Relaxed structures: La6In2GaGe

In La6In2GaGe, every Ga atom was replaced by Al or Sn. Each began in the structure of La6In2GaGe, and the atoms and the lattice relaxed within its symmetry.

La6In2GaGe (F222), relaxed in r2SCAN+SOC:
{"group": "F222", "cell": {"a": 7.342, "b": 9.706, "c": 16.936}, "sites": [["Ga", "4d", 0.25, 0.25, 0.75], ["Ge", "4c", 0.25, 0.25, 0.25], ["In", "8e", 0.1956, 0, 0], ["La", "8g", 0, 0, 0.1916], ["La", "16k", 0.0006, 0.2008, 0.4018]]}

La6In2GaGe (F222), relaxed in HSE06:
{"group": "F222", "cell": {"a": 7.294, "b": 9.76, "c": 17.029}, "sites": [["Ga", "4d", 0.25, 0.25, 0.75], ["Ge", "4c", 0.25, 0.25, 0.25], ["In", "8e", 0.1957, 0, 0], ["La", "8g", 0, 0, 0.1912], ["La", "16k", 0.0011, 0.1993, 0.4015]]}

La6In2GaGe (F222), relaxed in HSE12:
{"group": "F222", "cell": {"a": 7.288, "b": 9.774, "c": 17.041}, "sites": [["Ga", "4d", 0.25, 0.25, 0.75], ["Ge", "4c", 0.25, 0.25, 0.25], ["In", "8e", 0.1956, 0, 0], ["La", "8g", 0, 0, 0.191], ["La", "16k", 0.001, 0.1991, 0.4016]]}

La6In2AlGe (F222), unstable to distortion according to a learned potential, relaxed in PBEsol:
{"group": "F222", "cell": {"a": 7.249, "b": 9.533, "c": 16.799}, "sites": [["Al", "4d", 0.25, 0.25, 0.75], ["Ge", "4c", 0.25, 0.25, 0.25], ["In", "8e", 0.1956, 0, 0], ["La", "8g", 0, 0, 0.19], ["La", "16k", 0.0036, 0.2005, 0.4028]]}

La6In2AlGe (F222), unstable to distortion according to a learned potential, relaxed in r2SCAN+SOC:
{"group": "F222", "cell": {"a": 7.337, "b": 9.748, "c": 17.075}, "sites": [["Al", "4d", 0.25, 0.25, 0.75], ["Ge", "4c", 0.25, 0.25, 0.25], ["In", "8e", 0.1954, 0, 0], ["La", "8g", 0, 0, 0.1903], ["La", "16k", 0.0028, 0.2004, 0.4026]]}

La6In2AlGe (F222), unstable to distortion according to a learned potential, relaxed in HSE06:
{"group": "F222", "cell": {"a": 7.296, "b": 9.797, "c": 17.142}, "sites": [["Al", "4d", 0.25, 0.25, 0.75], ["Ge", "4c", 0.25, 0.25, 0.25], ["In", "8e", 0.1954, 0, 0], ["La", "8g", 0, 0, 0.1901], ["La", "16k", 0.003, 0.1989, 0.4021]]}

La6In2AlGe (F222), unstable to distortion according to a learned potential, relaxed in HSE12:
{"group": "F222", "cell": {"a": 7.291, "b": 9.812, "c": 17.151}, "sites": [["Al", "4d", 0.25, 0.25, 0.75], ["Ge", "4c", 0.25, 0.25, 0.25], ["In", "8e", 0.1953, 0, 0], ["La", "8g", 0, 0, 0.19], ["La", "16k", 0.0029, 0.1987, 0.4022]]}

La6In2SnGe (F222), relaxed in PBEsol:
{"group": "F222", "cell": {"a": 7.329, "b": 9.605, "c": 16.888}, "sites": [["Ge", "4c", 0.25, 0.25, 0.25], ["In", "8e", 0.1943, 0, 0], ["La", "8g", 0, 0, 0.1877], ["La", "16k", 0.008, 0.1979, 0.4039], ["Sn", "4d", 0.25, 0.25, 0.75]]}

La6In2SnGe (F222), relaxed in r2SCAN+SOC:
{"group": "F222", "cell": {"a": 7.469, "b": 9.788, "c": 17.079}, "sites": [["Ge", "4c", 0.25, 0.25, 0.25], ["In", "8e", 0.1933, 0, 0], ["La", "8g", 0, 0, 0.1886], ["La", "16k", 0.0087, 0.1972, 0.4037], ["Sn", "4d", 0.25, 0.25, 0.75]]}

La6In2SnGe (F222), relaxed in HSE06:
{"group": "F222", "cell": {"a": 7.362, "b": 9.905, "c": 17.208}, "sites": [["Ge", "4c", 0.25, 0.25, 0.25], ["In", "8e", 0.1944, 0, 0], ["La", "8g", 0, 0, 0.1877], ["La", "16k", 0.008, 0.1948, 0.4024], ["Sn", "4d", 0.25, 0.25, 0.75]]}

La6In2SnGe (F222), relaxed in HSE12:
{"group": "F222", "cell": {"a": 7.364, "b": 9.925, "c": 17.19}, "sites": [["Ge", "4c", 0.25, 0.25, 0.25], ["In", "8e", 0.194, 0, 0], ["La", "8g", 0, 0, 0.188], ["La", "16k", 0.0082, 0.1944, 0.4025], ["Sn", "4d", 0.25, 0.25, 0.75]]}
